Relaxed structures: Ca2AuZn4Si3

One point defect at a time was put into Ca2AuZn4Si3: Si vacancy (8-fold site); Au interstitial. The perfect cell has 30 atoms. Its lattice was held, and the atoms relaxed.

Ca2AuZn4Si3 (P-4m2), relaxed in r2SCAN:
{"group": "P-4m2", "cell": {"a": 4.102, "c": 10.747}, "sites": [["Au", "1a", 0, 0, 0], ["Ca", "2g", 0, 0.5, 0.7475], ["Si", "1b", 0.5, 0.5, 0], ["Si", "2g", 0, 0.5, 0.3649], ["Zn", "1c", 0.5, 0.5, 0.5], ["Zn", "1d", 0, 0, 0.5], ["Zn", "2g", 0, 0.5, 0.1432]]}

Ca2AuZn4Si3 (P-4m2), relaxed in PBEsol:
{"group": "P-4m2", "cell": {"a": 4.061, "c": 10.722}, "sites": [["Au", "1a", 0, 0, 0], ["Ca", "2g", 0, 0.5, 0.7465], ["Si", "1b", 0.5, 0.5, 0], ["Si", "2g", 0, 0.5, 0.3647], ["Zn", "1c", 0.5, 0.5, 0.5], ["Zn", "1d", 0, 0, 0.5], ["Zn", "2g", 0, 0.5, 0.1442]]}

A neutral Si vacancy (8-fold site) in Ca2AuZn4Si3 (P-4m2), 30-atom cell, relaxed in r2SCAN:
{"group": "C222", "cell": {"a": 5.801, "b": 17.403, "c": 10.747}, "sites": [["Au", "2a", 0, 0, 0], ["Au", "4g", 0, 0.3382, 0], ["Ca", "4k", 0.25, 0.25, 0.7489], ["Ca", "8l", 0.2484, 0.0845, 0.2547], ["Si", "4g", 0, 0.1619, 0], ["Si", "4k", 0.25, 0.25, 0.3639], ["Si", "8l", 0.2491, 0.4172, 0.6351], ["Zn", "2c", 0, 0.5, 0.5], ["Zn", "2d", 0, 0, 0.5], ["Zn", "4h", 0, 0.1678, 0.5], ["Zn", "4h", 0, 0.3329, 0.5], ["Zn", "4k", 0.25, 0.25, 0.1393], ["Zn", "8l", 0.2473, 0.0835, 0.8572]]}

A neutral Si vacancy (8-fold site) in Ca2AuZn4Si3 (P-4m2), 30-atom cell, relaxed in PBEsol:
{"group": "C222", "cell": {"a": 5.744, "b": 17.231, "c": 10.722}, "sites": [["Au", "2a", 0, 0, 0], ["Au", "4g", 0, 0.3367, 0], ["Ca", "4k", 0.25, 0.25, 0.7482], ["Ca", "8l", 0.2462, 0.0847, 0.2561], ["Si", "4g", 0, 0.1615, 0], ["Si", "4k", 0.25, 0.25, 0.364], ["Si", "8l", 0.2486, 0.4171, 0.6357], ["Zn", "2c", 0, 0.5, 0.5], ["Zn", "2d", 0, 0, 0.5], ["Zn", "4h", 0, 0.1675, 0.5], ["Zn", "4h", 0, 0.3331, 0.5], ["Zn", "4k", 0.25, 0.25, 0.141], ["Zn", "8l", 0.2467, 0.4181, 0.8575]]}

A neutral Au interstitial in Ca2AuZn4Si3 (P-4m2), 30-atom cell, relaxed in r2SCAN:
31
Lattice="4.102 4.102 0 -8.204 4.102 0 0 0 10.7466" pbc="T T T"
Si -2.163 1.767 0.047
Si -2.204 6.437 0.047
Au -4.48 4.136 0.156
Au 0.114 4.068 0.156
Zn 2.133 3.949 1.615
Zn -2.183 4.102 1.554
Zn -6.499 4.255 1.615
Ca -0.165 2.112 2.708
Ca -4.201 6.092 2.708
Ca -0.132 6.153 2.657
Si 1.986 4.048 3.903
Si -2.183 4.102 3.898
Si -6.353 4.156 3.903
Zn -2.148 1.971 5.239
Zn -4.32 4.13 5.238
Zn -0.046 4.074 5.238
Zn -2.218 6.233 5.239
Zn 1.919 2.051 5.372
Zn 3.97 4.102 5.386
Si -0.132 6.153 6.626
Si -0.13 2.059 6.772
Si -4.237 6.145 6.772
Ca -2.183 4.102 7.251
Ca -6.293 4.105 7.956
Ca 1.926 4.099 7.956
Au -0.132 6.153 9.005
Zn -0.225 2.151 9.15
Zn -4.142 6.053 9.15
Zn -2.183 4.102 9.891
Au 3.97 4.102 10.586
Si 1.919 2.051 10.664

A neutral Au interstitial in Ca2AuZn4Si3 (P-4m2), 30-atom cell, relaxed in PBEsol:
31
Lattice="4.0614 4.0614 0 -8.1227 4.0614 0 0 0 10.7223" pbc="T T T"
Si -2.144 1.754 0.066
Si -2.18 6.368 0.066
Au 0.113 4.021 0.168
Au -4.436 4.102 0.168
Zn -2.162 4.061 1.541
Zn 2.131 3.891 1.617
Zn -6.454 4.232 1.617
Ca -0.17 2.097 2.719
Ca -4.153 6.026 2.719
Ca -0.131 6.092 2.66
Si 1.97 4.006 3.891
Si -6.293 4.117 3.891
Si -2.162 4.061 3.882
Zn -2.13 1.953 5.227
Zn -0.049 4.036 5.223
Zn -4.275 4.086 5.223
Zn -2.193 6.169 5.227
Zn 1.9 2.031 5.362
Zn 3.93 4.061 5.379
Si -0.131 6.092 6.626
Si -0.131 2.042 6.758
Si -4.193 6.081 6.758
Ca -2.162 4.061 7.223
Ca -6.233 4.067 7.929
Ca 1.91 4.055 7.929
Au -0.131 6.092 9.004
Zn -0.24 2.145 9.118
Zn -4.084 5.978 9.118
Zn -2.162 4.061 9.836
Au 3.93 4.061 10.541
Si 1.9 2.031 10.618
